Computed properties of In3BiS2SeTe3 (Imm2)

This crystal was built from Sb4S2SeTe3 (Imm2; itself made from Sb2Te3 by substitution) by replacing Sb by In, then replacing 25% of the In by Bi in an ordered pattern.

Method
Structure relaxed by r2SCAN in the program VASP. Relaxed separately: PBEsol (VASP) and the machine-learned potential MACE-MPA-0.

Computing times, on virtual CPUs of a shared Intel Xeon server
Method | k-points | One run
r2SCAN (VASP) | 8×8×8 | 2.1 min on 16 CPUs
PBEsol (VASP) | 8×8×8 | 3.5 min on 6 CPUs
MACE-MPA-0 | n/a | under 1 s on 1 CPU
One run is the wall time to compute the 10-atom cell from scratch, at fixed geometry with those k-points, plus any analysis of its bands, orbitals and charges, which differs between methods.

A machine-learned potential finds that this structure, once disturbed, distorts and gains at least 14 meV per atom. The formation energy's elemental references include the S8 molecule. The density of states is a broadened average over interpolated bands, and can be 20% or more from the value at the Fermi level itself.

Structure
The crystal is orthorhombic (Imm2). Its primitive cell in POSCAR format:
In3BiS2SeTe3
1.0
-4.3201 0 0
0 5.7426 0
2.1601 -2.8713 -11.2362
S Se Bi In Te
2 1 1 3 3
Direct
0.1258 0.1258 0.2516
0.6915 0.6915 0.383
0.4986 0.9986 0.9971
0.1093 0.6093 0.2187
0.9059 0.4059 0.8118
0.2943 0.7943 0.5887
0.6952 0.1952 0.3903
0.8837 0.8837 0.7673
0.2936 0.2936 0.5871
0.5022 0.5022 0.0044

Stability
At 0 K, MACE-MPA-0 finds it unstable, with imaginary vibration at the zone centre (down to 83i cm⁻¹).

Properties
Property | Method and value
Formation energy (eV/atom) | r2SCAN gives −0.250, PBEsol gives −0.196, MACE-MPA-0 gives −0.195
Volume per atom (Å³) | r2SCAN gives 27.88, PBEsol gives 26.58, MACE-MPA-0 gives 28.39
Density of states within 0.4 eV of E_F (states/eV per atom) | r2SCAN gives 0.37, PBEsol gives 0.42

It has no band gap in r2SCAN.